B6P5Sb (Cm)

The starting structure is that of BP (F-43m), with 1/6 of the P replaced by Sb in one ordered arrangement.

How was it computed?
VASP relaxed the cell in PBEsol, with PBE PAW potentials (B, P, Sb), a 520 eV cutoff, Gaussian smearing of 0.1 eV. That geometry also served for the hybrid HSE06 (VASP). A copy was also relaxed with the machine-learned potential PET-OMAD-S.

Computing times, on virtual CPUs of a shared Intel Xeon server
Method | k-points | One run
PBEsol (VASP) | 8×5×8 | not given
r2SCAN (GPAW) | 8×5×8 | 19 min on 8 CPUs
mTASK (VASP) | 8×5×8 | not given
CAM-B3LYP (VASP) | 5×3×5 | not given
HSE06 (VASP) | 5×3×5 | not given
PET-OMAD-S | n/a | under 1 s on 1 CPU
One run is the wall time to compute the 12-atom cell from scratch, at fixed geometry with those k-points, plus any analysis of its bands, orbitals and charges, which differs between methods.

Spin-orbit coupling is left out of the properties listed below, though the crystal holds Sb. The formation energy's elemental references include orthorhombic P.

Where are the atoms?
The crystal is monoclinic (Cm). Its primitive cell in extended XYZ format, in Å:
12
Lattice="0 3.2788 0 -1.8939 0 5.3713 8.5324 -1.6394 0.0035" pbc="T T T"
B -1.888 0 5.365
B 7.399 0 2.629
B 2.329 1.639 1.681
B 5.4 1.639 0.887
B 1.342 0 4.672
B 4.395 0 3.589
P 1.93 0 0.672
P 4.145 1.639 2.447
P 7.223 1.639 1.536
P 3.185 0 5.185
P 6.273 0 4.254
Sb 0.944 1.639 3.361

What does the calculation predict?
Property | PBEsol | HSE06 | PET-OMAD-S
Band gap (eV) | 0.39 | 1.11 | n/a
Formation energy (eV/atom) | −0.217 | n/a | −0.236
Volume per atom (Å³) | 12.52 | n/a | 12.48
Bulk modulus (GPa) | n/a | n/a | 149

In PBEsol the gap is indirect; the valence edge is mainly B p and Sb p. CAM-B3LYP typically makes a semiconductor's gap 2.5 eV too wide. The hybrid CAM-B3LYP in the program VASP disagrees on the band gap, giving 4.16 eV. The tight-binding model GFN1-xTB disagrees on the band gap, giving 1.43 eV.

What is known of its stability?
At 0 K, PET-OMAD-S finds no imaginary vibration in a supercell of 24 atoms.